Relaxed structures: Ru5Ir6Co

In Ru5Ir6Co, a fraction x of the Ir atoms was replaced by Ni. Every composition used one cell of 12 atoms with 6 of these sites, and the atoms and the lattice relaxed.

Ru5Ir6Co (Immm), spin-polarized, relaxed in PBEsol:
{"group": "Immm", "cell": {"a": 3.774, "b": 7.548, "c": 11.336}, "sites": [["Co", "2a", 0, 0, 0], ["Ir", "4h", 0, 0.2532, 0.5], ["Ir", "8l", 0, 0.2488, 0.1659], ["Ru", "2d", 0, 0.5, 0], ["Ru", "4i", 0, 0, 0.3314], ["Ru", "4j", 0, 0.5, 0.3329]]}

Ru5NiIr5Co (Imm2), spin-polarized, relaxed in PBEsol:
{"group": "Imm2", "cell": {"a": 3.75, "b": 11.198, "c": 7.545}, "sites": [["Co", "2a", 0, 0, 0.0003], ["Ir", "2b", 0, 0.5, 0.251], ["Ir", "4d", 0, 0.1639, 0.249], ["Ir", "4d", 0, 0.1693, 0.7508], ["Ni", "2b", 0, 0.5, 0.7486], ["Ru", "2a", 0, 0, 0.4999], ["Ru", "4d", 0, 0.3319, 0.9999], ["Ru", "4d", 0, 0.3348, 0.5004]]}

Ru5Ni3Ir3Co (Imm2), spin-polarized, relaxed in PBEsol:
{"group": "Imm2", "cell": {"a": 3.65, "b": 10.948, "c": 7.571}, "sites": [["Co", "2a", 0, 0, 0], ["Ir", "2b", 0, 0.5, 0.2533], ["Ir", "4d", 0, 0.164, 0.2484], ["Ni", "2b", 0, 0.5, 0.7487], ["Ni", "4d", 0, 0.1661, 0.7505], ["Ru", "2a", 0, 0, 0.5034], ["Ru", "4d", 0, 0.331, 0.9998], ["Ru", "4d", 0, 0.335, 0.4986]]}

Ru5Ni5IrCo (Imm2), spin-polarized, relaxed in PBEsol:
{"group": "Imm2", "cell": {"a": 3.621, "b": 10.954, "c": 7.271}, "sites": [["Co", "2a", 0, 0, 0.9932], ["Ir", "2b", 0, 0.5, 0.7453], ["Ni", "2b", 0, 0.5, 0.2543], ["Ni", "4d", 0, 0.1621, 0.2493], ["Ni", "4d", 0, 0.1649, 0.7511], ["Ru", "2a", 0, 0, 0.506], ["Ru", "4d", 0, 0.3283, 0.0031], ["Ru", "4d", 0, 0.3324, 0.4972]]}

Ru5Ni6Co (Immm), spin-polarized, relaxed in PBEsol:
{"group": "Immm", "cell": {"a": 3.593, "b": 7.241, "c": 10.771}, "sites": [["Co", "2a", 0, 0, 0], ["Ni", "4h", 0, 0.2524, 0.5], ["Ni", "8l", 0, 0.2489, 0.1646], ["Ru", "2d", 0, 0.5, 0], ["Ru", "4i", 0, 0, 0.3305], ["Ru", "4j", 0, 0.5, 0.3349]]}
